Computed properties of TiWCu6 (Pmm2)

TiWCu6 was built from TiTaCu6 (Pmm2; itself made from TiCu3 by substitution) by replacing Ta by W.

Method
The geometry is from r2SCAN (VASP, 500 eV cutoff) under symmetry constraints. Values from the machine-learned potential PET-OMAD-S follow a separate relaxation.

Computing times, on virtual CPUs of a shared AMD EPYC server
Method | k-points | One run
r2SCAN (VASP) | 9×7×9 | not given
r2SCAN (GPAW) | 9×7×9 | 3.9 min on 8 CPUs
rSCAN (GPAW) | 9×7×9 | 5.5 min on 8 CPUs
PET-OMAD-S | n/a | under 1 s on 1 CPU
One run is the wall time to compute the 8-atom cell from scratch, at fixed geometry with those k-points, plus any analysis of its bands, orbitals and charges, which differs between methods.

The density of states is a broadened average over interpolated bands, and can be 20% or more from the value at the Fermi level itself.

Structure
The crystal is orthorhombic (Pmm2). Its primitive cell in extended XYZ format, in Å:
8
Lattice="4.2328 0 0 0 0 -5.5297 0 4.3068 0" pbc="T T T"
Ti 2.116 2.93 -2.765
Cu 0 3.538 -4.163
Cu 2.116 0.784 -4.177
Cu 2.116 2.961 0
Cu 0 1.313 -2.765
Cu 2.116 0.784 -1.353
Cu 0 3.538 -1.367
W 0 1.38 0

Properties
Property | Method and value
Formation energy (eV/atom) | r2SCAN gives 0.152, PET-OMAD-S gives 0.121
Volume per atom (Å³) | r2SCAN gives 12.60, PET-OMAD-S gives 12.42
Bulk modulus (GPa) | PET-OMAD-S gives 168
Density of states at E_F (states/eV per atom) | r2SCAN gives 0.36

It has no band gap in r2SCAN, and the states at the Fermi level are mainly Cu d, Ti d and W d. The force field EAM disagrees on the bulk modulus, giving 100 GPa.

Stability
At 0 K, PET-OMAD-S finds no imaginary vibration in a supercell of 64 atoms. In r2SCAN it is unstable against its elements.